Relaxed structures: GaVS4

Films of GaVS4 with (110) faces were cut to different thicknesses. Each has the bulk's composition, and bare surfaces. Indices refer to the conventional cell of the ordered crystal (Cmcm). The in-plane lattice was held at the bulk's, and all atoms relaxed.

GaVS4 (Cmcm), relaxed in PBEsol (Quantum ESPRESSO):
{"group": "Cmcm", "cell": {"a": 6.828, "b": 10.011, "c": 7.094}, "sites": [["Ga", "4a", 0, 0, 0], ["S", "8f", 0, 0.2518, 0.0053], ["S", "8g", 0.2397, 0.0017, 0.75], ["V", "4c", 0, 0.3651, 0.25]]}

The (110) surface of GaVS4 (Cmcm), 5.6 Å film, relaxed in PBEsol (Quantum ESPRESSO):
12
Lattice="7.0933 0 0 0 6.0587 0 0 0 17.1212" pbc="T T F"
V 1.773 5.192 6.376
S 1.773 3.12 6.892
S 5.32 2.757 7.244
S 0.123 6.008 7.278
S 3.424 6.008 7.278
Ga 0 2.21 8.561
Ga 3.547 2.21 8.561
S 3.67 4.47 9.843
S 6.97 4.47 9.843
S 1.773 1.663 9.878
S 5.32 1.299 10.229
V 5.32 5.286 10.745

The (110) surface of GaVS4 (Cmcm), 11.3 Å film, relaxed in PBEsol (Quantum ESPRESSO):
24
Lattice="7.0933 0 0 0 6.0587 0 0 0 22.7632" pbc="T T F"
V 1.773 5.136 6.426
S 5.32 2.734 7.103
S 1.773 3.083 7.09
S 0.124 5.978 7.286
S 3.423 5.978 7.286
Ga 3.66 2.289 8.591
Ga 6.979 2.289 8.591
S 1.773 1.437 9.826
S 3.597 4.373 9.899
S 7.043 4.373 9.899
S 5.32 1.271 10.098
V 5.32 5.232 10.69
V 1.773 1.397 12.073
S 1.773 5.359 12.665
S 0.051 2.256 12.865
S 3.496 2.256 12.865
S 5.32 5.192 12.937
Ga 0.114 4.34 14.172
Ga 3.433 4.34 14.172
S 3.67 0.651 15.477
S 6.97 0.651 15.477
S 5.32 3.546 15.673
S 1.773 3.895 15.66
V 5.32 1.493 16.337

The (110) surface of GaVS4 (Cmcm), 16.9 Å film, relaxed in PBEsol (Quantum ESPRESSO):
36
Lattice="7.0933 0 0 0 6.0587 0 0 0 28.4053" pbc="T T F"
V 1.773 5.121 6.419
S 5.32 2.72 7.093
S 1.773 3.067 7.097
S 0.124 5.969 7.273
S 3.422 5.969 7.273
Ga 3.656 2.285 8.587
Ga 6.983 2.285 8.587
S 1.773 1.409 9.846
S 3.579 4.362 9.898
S 7.061 4.362 9.898
S 5.32 1.27 10.075
V 5.32 5.23 10.646
V 1.773 1.399 12.093
S 0.052 2.319 12.788
S 3.495 2.319 12.788
S 1.773 5.365 12.832
S 5.32 5.307 12.874
Ga 0 4.419 14.203
Ga 3.547 4.419 14.203
S 1.773 3.532 15.531
S 3.598 0.461 15.617
S 7.042 0.461 15.617
S 5.32 3.474 15.574
V 5.32 1.381 16.312
V 1.773 3.609 17.759
S 1.773 1.51 18.33
S 0.033 4.477 18.508
S 3.514 4.477 18.508
S 5.32 1.371 18.559
Ga 0.11 0.495 19.818
Ga 3.437 0.495 19.818
S 3.671 2.87 21.132
S 6.969 2.87 21.132
S 1.773 0.06 21.312
S 5.32 5.772 21.308
V 5.32 3.718 21.986
